Computed properties of SnMgSi2N4 (Cm)

SnMgSi2N4 was modelled from SnZnGe2N4 (Cm; itself made from SnGeN2 by substitution) by replacing Zn by Mg, then replacing Ge by Si.

The geometry is from r2SCAN (VASP, 520 eV cutoff) under symmetry constraints. Single-point runs followed with the hybrid HSE06@PBE (GPAW). Values from PBEsol (VASP) follow a separate relaxation.

Computing times, on virtual CPUs of a shared Intel Xeon server
Method | k-points | One run
r2SCAN (VASP) | 5×5×6 | not given
r2SCAN (GPAW) | 5×5×6 | 2.6 min on 8 CPUs
PBEsol (VASP) | 5×5×6 | not given
GLLB-SC (GPAW) | 5×5×6 | 2.1 min on 2 CPUs
HSE06@PBE (GPAW) | 3×3×3 | 87 s on 2 CPUs
One run is the wall time to compute the 8-atom cell from scratch, at fixed geometry with those k-points, plus any analysis of its bands, orbitals and charges, which differs between methods.

A machine-learned potential finds that this structure, once disturbed, distorts and gains at least 7 meV per atom.

The crystal is monoclinic (Cm). Its primitive cell in POSCAR format:
SnMgSi2N4
1.0
4.3109 -2.7071 -0.0431
4.3109 2.7071 -0.0431
-2.6556 0 4.1314
N Mg Si Sn
4 1 2 1
Direct
0.6038 0.6038 0.9456
0.4073 0.4073 0.2482
0.0033 0.492 0.6132
0.492 0.0033 0.6132
0.85 0.85 0.4106
0.6249 0.6249 0.6199
0.3828 0.3828 0.8739
0.1359 0.1359 0.1754

At 0 K, the machine-learned potential PET-OMAD-S finds it unstable, with imaginary vibration at the zone centre (down to 45i cm⁻¹).

Property | r2SCAN | HSE06@PBE | PBEsol
Band gap (eV) | 1.23 | 1.61 | 0.82
Formation energy (eV/atom) | −0.836 | n/a | −0.812
Volume per atom (Å³) | 11.98 | n/a | 11.95
Harmonic-mean electron mass (m_e) | 0.568 | n/a | 0.546
Harmonic-mean hole mass (m_e) | 0.96 | n/a | 0.94

In r2SCAN the gap is indirect; the valence edge is mainly N p and Sn s. In GPAW, r2SCAN gives a formation energy of −0.757 eV/atom. GLLB-SC in the program GPAW disagrees on the band gap, giving 2.38 eV.